Relaxed structures: VCo2Si

In VCo2Si, every Si atom was replaced by Ge, Sn or Pb. Each began in the structure of VCo2Si, and the atoms and the lattice relaxed within its symmetry.

VCo2Ge (Fm-3m), held on the lattice of VCo2Si, spin-polarized, relaxed in PBE (VASP):
{"group": "Fm-3m", "cell": {"a": 5.671}, "sites": [["Co", "8c", 0.25, 0.25, 0.25], ["Ge", "4b", 0, 0, 0.5], ["V", "4a", 0, 0, 0]]}
